Computed properties of HfWN2 (Pmm2)

HfWN2 was derived from NbWN2 (Pmm2; itself made from WN by substitution) by replacing Nb by Hf.

Method
We optimised the atoms and lattice with plane-wave PBEsol in VASP, keeping the symmetry. For comparison we relaxed it with the machine-learned potential PET-OMat-S.

Computing times, on virtual CPUs of a shared server
Method | k-points | One run
PBEsol (VASP) | 13×14×8 | not given
r2SCAN (GPAW) | 13×14×8 | 3.3 min on 8 CPUs
PET-OMat-S | n/a | under 1 s on 1 CPU
One run is the wall time to compute the 4-atom cell from scratch, at fixed geometry with those k-points, plus any analysis of its bands, orbitals and charges, which differs between methods.

The density of states is a broadened average over interpolated bands, and can be 20% or more from the value at the Fermi level itself.

Structure
Orthorhombic, Pmm2 (No. 25), with a = 2.868 Å, b = 2.933 Å, c = 5.096 Å
N 1b (0, 1/2, 0.159), 1a (0, 0, 0.678)
Hf 1d (1/2, 1/2, 0.500)
W 1c (1/2, 0, 0.996)

Properties
Property | Method and value
Formation energy (eV/atom) | PBEsol gives −1.175, PET-OMat-S gives −0.970
Volume per atom (Å³) | PBEsol gives 10.72, PET-OMat-S gives 11.01
Bulk modulus (GPa) | PET-OMat-S gives 315
Density of states at E_F (states/eV per atom) | PBEsol gives 0.05
Highest phonon at Γ (cm⁻¹) | PBEsol gives 614, PET-OMat-S gives 586

It has no band gap in PBEsol, and the states at the Fermi level are mainly W d and Hf d.

Stability
At 0 K, PBEsol finds no imaginary vibration at the zone centre.